Relaxed structures: TaW2C3

Films of TaW2C3 with (11-20) faces were cut to different thicknesses. Each has the bulk's composition, and bare surfaces. The in-plane lattice was held at the bulk's, and all atoms relaxed.

The (11-20) surface of TaW2C3 (P-6m2), 4.4 Å film, relaxed in PBEsol (Quantum ESPRESSO):
18
Lattice="8.5291 0 0 0 5.0825 0 0 0 15.9343" pbc="T T F"
Ta 0 2.678 6.545
W 2.865 2.64 6.63
W 5.664 2.64 6.63
C 1.482 4.131 6.654
C 4.265 4.118 6.674
C 7.047 4.131 6.654
W 2.848 0.023 7.967
W 5.681 0.023 7.967
C 1.447 1.699 7.967
C 4.265 1.652 7.967
C 7.082 1.699 7.967
Ta 0 5.05 7.967
W 2.865 2.64 9.304
W 5.664 2.64 9.304
C 1.482 4.131 9.28
C 4.265 4.118 9.26
C 7.047 4.131 9.28
Ta 0 2.678 9.39

The (11-20) surface of TaW2C3 (P-6m2), 5.9 Å film, relaxed in PBEsol (Quantum ESPRESSO):
24
Lattice="8.5291 0 0 0 5.0825 0 0 0 17.4015" pbc="T T F"
Ta 0 2.662 6.516
W 2.871 2.663 6.649
W 5.659 2.663 6.649
C 1.463 4.105 6.687
C 4.265 4.121 6.687
C 7.066 4.105 6.687
Ta 0 0 7.94
C 1.459 1.705 7.932
C 7.07 1.705 7.932
W 2.845 0.006 7.97
W 5.684 0.006 7.97
C 4.265 1.672 7.953
W 2.845 2.547 9.431
W 5.684 2.547 9.431
C 4.265 4.213 9.449
Ta 0 2.541 9.461
C 1.459 4.246 9.469
C 7.07 4.246 9.469
C 1.463 1.564 10.715
C 4.265 1.58 10.715
C 7.066 1.564 10.715
W 2.871 0.122 10.753
W 5.659 0.122 10.753
Ta 0 0.121 10.885

The (11-20) surface of TaW2C3 (P-6m2), 7.3 Å film, relaxed in PBEsol (Quantum ESPRESSO):
30
Lattice="8.5291 0 0 0 5.0825 0 0 0 18.8686" pbc="T T F"
Ta 0 2.672 6.52
W 2.876 2.644 6.632
W 5.653 2.644 6.632
C 1.482 4.102 6.677
C 4.265 4.109 6.703
C 7.047 4.102 6.677
C 1.465 1.706 7.935
C 7.065 1.706 7.935
Ta 0 5.068 7.929
W 2.85 0.013 7.984
W 5.679 0.013 7.984
C 4.265 1.68 7.967
Ta 0 2.545 9.434
W 2.85 2.544 9.434
W 5.679 2.544 9.434
C 4.265 4.249 9.434
C 1.468 4.258 9.434
C 7.061 4.258 9.434
W 2.85 0.013 10.885
W 5.679 0.013 10.885
C 1.465 1.706 10.934
C 4.265 1.68 10.901
C 7.065 1.706 10.934
Ta 0 5.068 10.94
W 2.876 2.644 12.237
W 5.653 2.644 12.237
C 1.482 4.102 12.191
C 4.265 4.109 12.166
C 7.047 4.102 12.191
Ta 0 2.672 12.349

The (11-20) surface of TaW2C3 (P-6m2), 8.8 Å film, relaxed in PBEsol (Quantum ESPRESSO):
36
Lattice="8.5291 0 0 0 5.0825 0 0 0 20.3358" pbc="T T F"
Ta 0 2.67 6.509
W 2.877 2.647 6.63
W 5.652 2.647 6.63
C 1.482 4.1 6.683
C 4.265 4.113 6.701
C 7.047 4.1 6.683
C 1.469 1.707 7.92
C 7.06 1.707 7.92
Ta 0 5.081 7.914
W 2.85 0.004 7.983
W 5.679 0.004 7.983
C 4.265 1.679 7.982
Ta 0 2.533 9.435
W 2.852 2.548 9.442
W 5.678 2.548 9.442
C 1.476 4.248 9.434
C 4.265 4.243 9.44
C 7.053 4.248 9.434
W 2.852 0.007 10.893
W 5.678 0.007 10.893
C 1.476 1.706 10.902
C 4.265 1.701 10.896
C 7.053 1.706 10.902
Ta 0 5.074 10.901
Ta 0 2.54 12.421
W 2.85 2.545 12.352
W 5.679 2.545 12.352
C 1.469 4.249 12.416
C 4.265 4.22 12.354
C 7.06 4.249 12.416
C 4.265 1.571 13.634
W 2.877 0.105 13.706
W 5.652 0.105 13.706
C 1.482 1.559 13.652
C 7.047 1.559 13.652
Ta 0 0.129 13.826
